Tetragonal VMo2W3 from first principles

This crystal was derived from TaNb2W3 (P4/mmm) by replacing Ta by Mo, then replacing Mo by V, then replacing Nb by Mo.

How was it computed?
Our DFT code relaxed the cell in r2SCAN, with our DFT code's soft PAW datasets, plane waves to 500 eV, Gaussian smearing of 0.1 eV. A copy was also relaxed with the hybrid HSE06 (our DFT code), PBEsol (our DFT code) and the machine-learned potential MACE-MPA-0.

Computing times, on virtual CPUs of a shared AMD EPYC server
Method | k-points | One run
r2SCAN (our DFT code) | 11×11×4 | 38 s on 1 CPU
r2SCAN (VASP) | 11×11×4 | not given
PBEsol (our DFT code) | 11×11×4 | 22 s on 1 CPU
r2SCAN+SOC (our DFT code) | 11×11×4 | 72 s on 1 CPU
HSE06 (our DFT code) | 9×9×3 | 47 s on 2 CPUs
MACE-MPA-0 | n/a | under 1 s on 1 CPU
One run is the wall time to compute the 6-atom cell from scratch, at fixed geometry with those k-points, plus any analysis of its bands, orbitals and charges, which differs between methods.

HSE06 tends to make a metal's bands too wide and its moments too large, so a GGA is often nearer to measurement. The density of states is a broadened average over interpolated bands, and can be 20% or more from the value at the Fermi level itself.

Where are the atoms?
The crystal is tetragonal (P4/mmm). Its primitive cell in extended XYZ format, in Å:
6
Lattice="3.1332 0 0 0 3.1332 0 0 0 9.3756" pbc="T T T"
Mo 0 0 3.1
Mo 0 0 6.276
V 0 0 0
W 1.567 1.567 4.688
W 1.567 1.567 1.522
W 1.567 1.567 7.854

What is known of its stability?
At 0 K, r2SCAN finds no imaginary vibration at the zone centre.

What does the calculation predict?
Property | r2SCAN | HSE06 | PBEsol | MACE-MPA-0
Formation energy (eV/atom) | −0.065 | −0.078 | −0.066 | −0.056
Volume per atom (Å³) | 15.34 | 15.19 | 15.08 | 15.50
Bulk modulus (GPa) | n/a | 297 | 290 | 332
Density of states at E_F (states/eV per atom) | 0.45 | 0.36 | 0.48 | n/a
Shear modulus (GPa) | n/a | 133 | 130 | 121
Debye temperature from elasticity (K) | n/a | 408 | 402 | 391
Highest phonon at Γ (cm⁻¹) | 325 | 339 | 320 | 292

It has no band gap in r2SCAN, and the states at the Fermi level are mainly W d, Mo d and V d. It has none in HSE06 either.